Relaxed structures: MnFe3Pt3Ni

In MnFe3Pt3Ni, every Pt atom was replaced by Co or Pd. Each began in the structure of MnFe3Pt3Ni, and the atoms and the lattice relaxed within its symmetry.

MnFe3Co3Ni (Pmm2), held on the lattice of MnFe3Pt3Ni, spin-polarized, relaxed in PBEsol (VASP):
{"group": "Pmm2", "cell": {"a": 2.679, "b": 3.659, "c": 10.604}, "sites": [["Co", "1d", 0.5, 0.5, 0.1301], ["Co", "1d", 0.5, 0.5, 0.3715], ["Co", "1d", 0.5, 0.5, 0.8851], ["Fe", "1a", 0, 0, 0.0056], ["Fe", "1a", 0, 0, 0.2507], ["Fe", "1a", 0, 0, 0.4901], ["Mn", "1a", 0, 0, 0.7478], ["Ni", "1d", 0.5, 0.5, 0.6192]]}
